Relaxed structures: GaAsO4

In GaAsO4, a fraction x of the Ga atoms was replaced by Al. Every composition used one cell of 12 atoms with 2 of these sites, and the atoms and the lattice relaxed.

GaAsO4 (I41/amd), relaxed in r2SCAN+D3(BJ) (our DFT code):
{"group": "I4_1/amd", "origin": 2, "cell": {"a": 6.295, "c": 6.222}, "sites": [["As", "4a", 0, 0.25, 0.875], ["Ga", "4b", 0, 0.25, 0.375], ["O", "16h", 0, 0.0533, 0.6912]]}

GaAsO4 (I41/amd), relaxed in PBEsol+D3 (SIESTA):
{"group": "I4_1/amd", "origin": 2, "cell": {"a": 6.379, "c": 6.252}, "sites": [["As", "4a", 0, 0.25, 0.875], ["Ga", "4b", 0, 0.25, 0.375], ["O", "16h", 0, 0.0561, 0.6823]]}

AlGaAs2O8 (I-4m2), unstable to distortion according to a learned potential, relaxed in PBEsol (our DFT code):
{"group": "I-4m2", "cell": {"a": 6.274, "c": 6.19}, "sites": [["Al", "2c", 0, 0.5, 0.25], ["As", "2b", 0, 0, 0.5], ["As", "2d", 0, 0.5, 0.75], ["Ga", "2a", 0, 0, 0], ["O", "8i", 0, 0.2, 0.3149], ["O", "8i", 0, 0.3058, 0.9408]]}

AlGaAs2O8 (I-4m2), unstable to distortion according to a learned potential, relaxed in r2SCAN+D3(BJ) (our DFT code):
{"group": "I-4m2", "cell": {"a": 6.22, "c": 6.203}, "sites": [["Al", "2c", 0, 0.5, 0.25], ["As", "2b", 0, 0, 0.5], ["As", "2d", 0, 0.5, 0.75], ["Ga", "2a", 0, 0, 0], ["O", "8i", 0, 0.2018, 0.3188], ["O", "8i", 0, 0.3036, 0.9363]]}

AlGaAs2O8 (I-4m2), unstable to distortion according to a learned potential, relaxed in PBEsol+D3 (SIESTA):
{"group": "I-4m2", "cell": {"a": 6.298, "c": 6.22}, "sites": [["Al", "2c", 0, 0.5, 0.25], ["As", "2b", 0, 0, 0.5], ["As", "2d", 0, 0.5, 0.75], ["Ga", "2a", 0, 0, 0], ["O", "8i", 0, 0.1991, 0.3099], ["O", "8i", 0, 0.3073, 0.9467]]}

AlAsO4 (I41/amd), unstable to distortion according to a learned potential, relaxed in r2SCAN+D3(BJ) (our DFT code):
{"group": "I4_1/amd", "origin": 2, "cell": {"a": 6.14, "c": 6.195}, "sites": [["Al", "4b", 0, 0.25, 0.375], ["As", "4a", 0, 0.25, 0.875], ["O", "16h", 0, 0.0481, 0.6919]]}
